Trigonal TaV3Ga2C2 from first principles

The starting structure is a calculated one, made by putting other elements into a structure from the Materials Project or the Crystallography Open Database and relaxing it with the learned potential PET-OMat.

Method
r2SCAN: meta-GGA DFT (our DFT code), gave the structure
PBEsol: plane-wave DFT (our DFT code), relaxed for itself
PET-OMat-S: machine-learned potential, relaxed for itself
HSE06: hybrid DFT (our DFT code), relaxed for itself

Computing times, on virtual CPUs of a shared AMD EPYC server
Method | k-points | One run
r2SCAN (our DFT code) | 15×15×3 | 59 s on 1 CPU
r2SCAN (VASP) | 15×15×3 | not given
PBEsol (our DFT code) | 15×15×3 | 42 s on 1 CPU
LAK (VASP) | 15×15×3 | not given
TM (VASP) | 15×15×3 | not given
HSE06 (our DFT code) | 14×14×3 | 49 s on 8 CPUs
PET-OMat-S | n/a | under 1 s on 1 CPU
PBEsol+DMFT (w2dynamics) | 14×14×4 | not given
One run is the wall time to compute the 8-atom cell from scratch, at fixed geometry with those k-points, plus any analysis of its bands, orbitals and charges, which differs between methods. DMFT's k-points and times are for primitive cells, which can have fewer atoms, and one run covers its bands and all the iterations of its loop.

The formation energy's elemental references include diamond-cubic C. HSE06 tends to make a metal's bands too wide and its moments too large, so a GGA is often nearer to measurement. The density of states is a broadened average over interpolated bands, and can be 20% or more from the value at the Fermi level itself.

Structure
The crystal is trigonal (P3m1). Its primitive cell in JSON:
{"lattice_angstrom": [[2.9782, 0.0, 0.0], [-1.4891, 2.5792, 0.0], [0.0, 0.0, 12.9558]], "species": ["C", "C", "V", "V", "V", "Ga", "Ga", "Ta"], "fractional": [[0.6667, 0.3333, 0.4153], [0.6667, 0.3333, 0.8996], [0.0, 0.0, 0.3325], [0.3333, 0.6667, 0.498], [0.3333, 0.6667, 0.8189], [0.0, 0.0, 0.6583], [0.3333, 0.6667, 0.1733], [0.0, 0.0, 0.0008]]}

Properties
Property | Method and value
Formation energy (eV/atom) | r2SCAN gives −0.594, PBEsol gives −0.579, PET-OMat-S gives −0.531, HSE06 gives −0.620
Bulk modulus (GPa) | PBEsol gives 192, PET-OMat-S gives 169, HSE06 gives 197
Density of states within 0.4 eV of E_F (states/eV per atom) | r2SCAN gives 0.53, PBEsol gives 0.53, HSE06 gives 0.40
Shear modulus (GPa) | PBEsol gives 129, PET-OMat-S gives 116, HSE06 gives 131

Stability
At 0 K, PBEsol finds no imaginary vibration at the zone centre.